Relaxed structures: KNaLiVTe4

In KNaLiVTe4, every Na atom was replaced by Rb, Ag or Cs. Each began in the structure of KNaLiVTe4, and the atoms and the lattice relaxed within its symmetry.

KNaLiVTe4 (I-4), relaxed in r2SCAN+SOC (our DFT code):
{"group": "I-4", "cell": {"a": 7.801, "c": 9.093}, "sites": [["K", "2a", 0, 0, 0], ["Li", "2c", 0, 0.5, 0.25], ["Na", "2d", 0, 0.5, 0.75], ["Te", "8g", 0.173, 0.2026, 0.3461], ["V", "2b", 0, 0, 0.5]]}

KNaLiVTe4 (I-4), relaxed in SCAN+rVV10 (VASP):
{"group": "I-4", "cell": {"a": 7.767, "c": 8.858}, "sites": [["K", "2a", 0, 0, 0], ["Li", "2c", 0, 0.5, 0.25], ["Na", "2d", 0, 0.5, 0.75], ["Te", "8g", 0.1746, 0.2033, 0.3442], ["V", "2b", 0, 0, 0.5]]}

KNaLiVTe4 (I-4), relaxed in r2SCANh (our DFT code):
{"group": "I-4", "cell": {"a": 7.787, "c": 9.079}, "sites": [["K", "2a", 0, 0, 0], ["Li", "2c", 0, 0.5, 0.25], ["Na", "2d", 0, 0.5, 0.75], ["Te", "8g", 0.1723, 0.2018, 0.3464], ["V", "2b", 0, 0, 0.5]]}

KNaLiVTe4 (I-4), relaxed in HSE06 (our DFT code):
{"group": "I-4", "cell": {"a": 7.777, "c": 9.147}, "sites": [["K", "2a", 0, 0, 0], ["Li", "2c", 0, 0.5, 0.25], ["Na", "2d", 0, 0.5, 0.75], ["Te", "8g", 0.1704, 0.2019, 0.347], ["V", "2b", 0, 0, 0.5]]}

KRbLiVTe4 (I-4), relaxed in PBEsol (our DFT code):
{"group": "I-4", "cell": {"a": 8.249, "c": 8.484}, "sites": [["K", "2a", 0, 0, 0], ["Li", "2c", 0, 0.5, 0.25], ["Rb", "2d", 0, 0.5, 0.75], ["Te", "8g", 0.1398, 0.2135, 0.3427], ["V", "2b", 0, 0, 0.5]]}

KRbLiVTe4 (I-4), relaxed in LDA (GPAW):
{"group": "I-4", "cell": {"a": 8.122, "c": 8.217}, "sites": [["K", "2a", 0, 0, 0], ["Li", "2c", 0, 0.5, 0.25], ["Rb", "2d", 0, 0.5, 0.75], ["Te", "8g", 0.1432, 0.2144, 0.3413], ["V", "2b", 0, 0, 0.5]]}

KRbLiVTe4 (I-4), relaxed in r2SCAN+SOC (our DFT code):
{"group": "I-4", "cell": {"a": 8.339, "c": 8.74}, "sites": [["K", "2a", 0, 0, 0], ["Li", "2c", 0, 0.5, 0.25], ["Rb", "2d", 0, 0.5, 0.75], ["Te", "8g", 0.1383, 0.2123, 0.3456], ["V", "2b", 0, 0, 0.5]]}

KRbLiVTe4 (I-4), relaxed in SCAN+rVV10 (VASP):
{"group": "I-4", "cell": {"a": 8.274, "c": 8.594}, "sites": [["K", "2a", 0, 0, 0], ["Li", "2c", 0, 0.5, 0.25], ["Rb", "2d", 0, 0.5, 0.75], ["Te", "8g", 0.1404, 0.2136, 0.3451], ["V", "2b", 0, 0, 0.5]]}

KRbLiVTe4 (I-4), relaxed in r2SCANh (our DFT code):
{"group": "I-4", "cell": {"a": 8.323, "c": 8.739}, "sites": [["K", "2a", 0, 0, 0], ["Li", "2c", 0, 0.5, 0.25], ["Rb", "2d", 0, 0.5, 0.75], ["Te", "8g", 0.1376, 0.2113, 0.3459], ["V", "2b", 0, 0, 0.5]]}

KRbLiVTe4 (I-4), relaxed in HSE06 (our DFT code):
{"group": "I-4", "cell": {"a": 8.329, "c": 8.788}, "sites": [["K", "2a", 0, 0, 0], ["Li", "2c", 0, 0.5, 0.25], ["Rb", "2d", 0, 0.5, 0.75], ["Te", "8g", 0.135, 0.2108, 0.3458], ["V", "2b", 0, 0, 0.5]]}

KLiAgVTe4 (I-4), relaxed in PBEsol (our DFT code):
{"group": "I-4", "cell": {"a": 7.427, "c": 9.056}, "sites": [["Ag", "2d", 0, 0.5, 0.75], ["K", "2a", 0, 0, 0], ["Li", "2c", 0, 0.5, 0.25], ["Te", "8g", 0.191, 0.8018, 0.6578], ["V", "2b", 0, 0, 0.5]]}

KLiAgVTe4 (I-4), relaxed in LDA (GPAW):
{"group": "I-4", "cell": {"a": 7.343, "c": 8.778}, "sites": [["Ag", "2d", 0, 0.5, 0.75], ["K", "2a", 0, 0, 0], ["Li", "2c", 0, 0.5, 0.25], ["Te", "8g", 0.1919, 0.8006, 0.6597], ["V", "2b", 0, 0, 0.5]]}

KLiAgVTe4 (I-4), relaxed in r2SCAN+SOC (our DFT code):
{"group": "I-4", "cell": {"a": 7.489, "c": 9.398}, "sites": [["Ag", "2d", 0, 0.5, 0.75], ["K", "2a", 0, 0, 0], ["Li", "2c", 0, 0.5, 0.25], ["Te", "8g", 0.1913, 0.8037, 0.653], ["V", "2b", 0, 0, 0.5]]}

KLiAgVTe4 (I-4), relaxed in SCAN+rVV10 (VASP):
{"group": "I-4", "cell": {"a": 7.43, "c": 9.206}, "sites": [["Ag", "2d", 0, 0.5, 0.75], ["K", "2a", 0, 0, 0], ["Li", "2c", 0, 0.5, 0.25], ["Te", "8g", 0.1916, 0.8015, 0.655], ["V", "2b", 0, 0, 0.5]]}

KLiAgVTe4 (I-4), relaxed in r2SCANh (our DFT code):
{"group": "I-4", "cell": {"a": 7.454, "c": 9.505}, "sites": [["Ag", "2d", 0, 0.5, 0.75], ["K", "2a", 0, 0, 0], ["Li", "2c", 0, 0.5, 0.25], ["Te", "8g", 0.1917, 0.805, 0.6507], ["V", "2b", 0, 0, 0.5]]}

KLiAgVTe4 (I-4), relaxed in HSE06 (our DFT code):
{"group": "I-4", "cell": {"a": 7.43, "c": 9.634}, "sites": [["Ag", "2d", 0, 0.5, 0.75], ["K", "2a", 0, 0, 0], ["Li", "2c", 0, 0.5, 0.25], ["Te", "8g", 0.1919, 0.807, 0.6499], ["V", "2b", 0, 0, 0.5]]}

KCsLiVTe4 (I-4), relaxed in PBEsol (our DFT code):
{"group": "I-4", "cell": {"a": 8.435, "c": 8.388}, "sites": [["Cs", "2d", 0, 0.5, 0.75], ["K", "2a", 0, 0, 0], ["Li", "2c", 0, 0.5, 0.25], ["Te", "8g", 0.1276, 0.2146, 0.3415], ["V", "2b", 0, 0, 0.5]]}

KCsLiVTe4 (I-4), relaxed in LDA (GPAW):
{"group": "I-4", "cell": {"a": 8.314, "c": 8.121}, "sites": [["Cs", "2d", 0, 0.5, 0.75], ["K", "2a", 0, 0, 0], ["Li", "2c", 0, 0.5, 0.25], ["Te", "8g", 0.1306, 0.2157, 0.3402], ["V", "2b", 0, 0, 0.5]]}

KCsLiVTe4 (I-4), relaxed in r2SCAN+SOC (our DFT code):
{"group": "I-4", "cell": {"a": 8.553, "c": 8.628}, "sites": [["Cs", "2d", 0, 0.5, 0.75], ["K", "2a", 0, 0, 0], ["Li", "2c", 0, 0.5, 0.25], ["Te", "8g", 0.1248, 0.213, 0.3437], ["V", "2b", 0, 0, 0.5]]}

KCsLiVTe4 (I-4), relaxed in SCAN+rVV10 (VASP):
{"group": "I-4", "cell": {"a": 8.489, "c": 8.436}, "sites": [["Cs", "2d", 0, 0.5, 0.75], ["K", "2a", 0, 0, 0], ["Li", "2c", 0, 0.5, 0.25], ["Te", "8g", 0.1279, 0.2145, 0.3434], ["V", "2b", 0, 0, 0.5]]}

KCsLiVTe4 (I-4), relaxed in r2SCANh (our DFT code):
{"group": "I-4", "cell": {"a": 8.537, "c": 8.631}, "sites": [["Cs", "2d", 0, 0.5, 0.75], ["K", "2a", 0, 0, 0], ["Li", "2c", 0, 0.5, 0.25], ["Te", "8g", 0.1241, 0.2121, 0.3441], ["V", "2b", 0, 0, 0.5]]}

KCsLiVTe4 (I-4), relaxed in HSE06 (our DFT code):
{"group": "I-4", "cell": {"a": 8.537, "c": 8.68}, "sites": [["Cs", "2d", 0, 0.5, 0.75], ["K", "2a", 0, 0, 0], ["Li", "2c", 0, 0.5, 0.25], ["Te", "8g", 0.1218, 0.2116, 0.344], ["V", "2b", 0, 0, 0.5]]}

KLiAgVTe4 (I-4), held on the lattice of KNaLiVTe4, relaxed in r2SCAN (our DFT code):
{"group": "I-4", "cell": {"a": 7.799, "c": 9.097}, "sites": [["Ag", "2d", 0, 0.5, 0.75], ["K", "2a", 0, 0, 0], ["Li", "2c", 0, 0.5, 0.25], ["Te", "8g", 0.1815, 0.8045, 0.6563], ["V", "2b", 0, 0, 0.5]]}

KLiAgVTe4 (I-4), held on the lattice of KNaLiVTe4, relaxed in PBEsol (our DFT code):
{"group": "I-4", "cell": {"a": 7.754, "c": 8.767}, "sites": [["Ag", "2d", 0, 0.5, 0.75], ["K", "2a", 0, 0, 0], ["Li", "2c", 0, 0.5, 0.25], ["Te", "8g", 0.1803, 0.801, 0.6601], ["V", "2b", 0, 0, 0.5]]}

KLiAgVTe4 (I-4), held on the lattice of KNaLiVTe4, relaxed in LDA (GPAW):
{"group": "I-4", "cell": {"a": 7.641, "c": 8.523}, "sites": [["Ag", "2d", 0, 0.5, 0.75], ["K", "2a", 0, 0, 0], ["Li", "2c", 0, 0.5, 0.25], ["Te", "8g", 0.1818, 0.7996, 0.6618], ["V", "2b", 0, 0, 0.5]]}

KLiAgVTe4 (I-4), held on the lattice of KNaLiVTe4, relaxed in r2SCAN+SOC (our DFT code):
{"group": "I-4", "cell": {"a": 7.801, "c": 9.093}, "sites": [["Ag", "2d", 0, 0.5, 0.75], ["K", "2a", 0, 0, 0], ["Li", "2c", 0, 0.5, 0.25], ["Te", "8g", 0.1817, 0.8044, 0.6564], ["V", "2b", 0, 0, 0.5]]}

KLiAgVTe4 (I-4), held on the lattice of KNaLiVTe4, relaxed in SCAN+rVV10 (VASP):
{"group": "I-4", "cell": {"a": 7.767, "c": 8.86}, "sites": [["Ag", "2d", 0, 0.5, 0.75], ["K", "2a", 0, 0, 0], ["Li", "2c", 0, 0.5, 0.25], ["Te", "8g", 0.1817, 0.8018, 0.6584], ["V", "2b", 0, 0, 0.5]]}

KLiAgVTe4 (I-4), held on the lattice of KNaLiVTe4, relaxed in r2SCANh (our DFT code):
{"group": "I-4", "cell": {"a": 7.788, "c": 9.08}, "sites": [["Ag", "2d", 0, 0.5, 0.75], ["K", "2a", 0, 0, 0], ["Li", "2c", 0, 0.5, 0.25], ["Te", "8g", 0.1823, 0.8063, 0.655], ["V", "2b", 0, 0, 0.5]]}

KLiAgVTe4 (I-4), held on the lattice of KNaLiVTe4, relaxed in HSE06 (our DFT code):
{"group": "I-4", "cell": {"a": 7.778, "c": 9.146}, "sites": [["Ag", "2d", 0, 0.5, 0.75], ["K", "2a", 0, 0, 0], ["Li", "2c", 0, 0.5, 0.25], ["Te", "8g", 0.1826, 0.8088, 0.6549], ["V", "2b", 0, 0, 0.5]]}
